Monoclinic CdFeBr4 from first principles

The starting structure is that of FeCl2 (R-3m), with Cl replaced by Br and half of the Fe replaced by Cd in one ordered arrangement.

Our DFT code relaxed the cell in rVV10, with our DFT code's soft PAW datasets, plane waves to 420 eV, Gaussian smearing of 0.1 eV. That geometry also served for r2SCAN+rVV10 (our DFT code) and LDA (GPAW).

Computing times, on virtual CPUs of a shared Intel Xeon (Granite Rapids) server
Method | k-points | One run
rVV10 (our DFT code) | 10×10×6 | 60 s on 12 CPUs
LDA (GPAW) | 10×10×6 | not given
r2SCAN+rVV10 (our DFT code) | 10×10×6 | 93 s on 8 CPUs
HSE06 (our DFT code) | 6×6×3 | 3.7 min on 8 CPUs
One run is the wall time to compute the 6-atom cell from scratch, at fixed geometry with those k-points, plus any analysis of its bands, orbitals and charges, which differs between methods.

The density of states is a broadened average over interpolated bands, and can be 20% or more from the value at the Fermi level itself. The formation energy's elemental references include the Br2 molecule. The spins were started parallel, and another order may lie lower. The geometry comes from the rVV10 functional, which tends to make lattice constants too large, by up to about 3%.

The crystal is monoclinic (C2/m). Its primitive cell in POSCAR format:
CdFeBr4
1.0
6.2823 -1.9386 -0.1127
6.2823 1.9386 -0.1127
-1.1338 0 6.7878
Fe Br Cd
1 4 1
Direct
0 0 0
0.1268 0.1268 0.3559
0.3781 0.3781 0.1126
0.6219 0.6219 0.8874
0.8732 0.8732 0.6441
0.5 0.5 0.5

Property | rVV10 | r2SCAN+rVV10 | LDA
Band gap (eV) | 0.00 | 0.63 | 0.00
Formation energy (eV/atom) | −0.877 | n/a | n/a
Spin moment per atom (μB) | 0.67 | 0.67 | 0.67
Volume per atom (Å³) | 27.47 | n/a | n/a
Density of states at E_F (states/eV per atom) | 0.56 | n/a | 0.97

It has no band gap in rVV10, and the states at the Fermi level are mainly Fe d.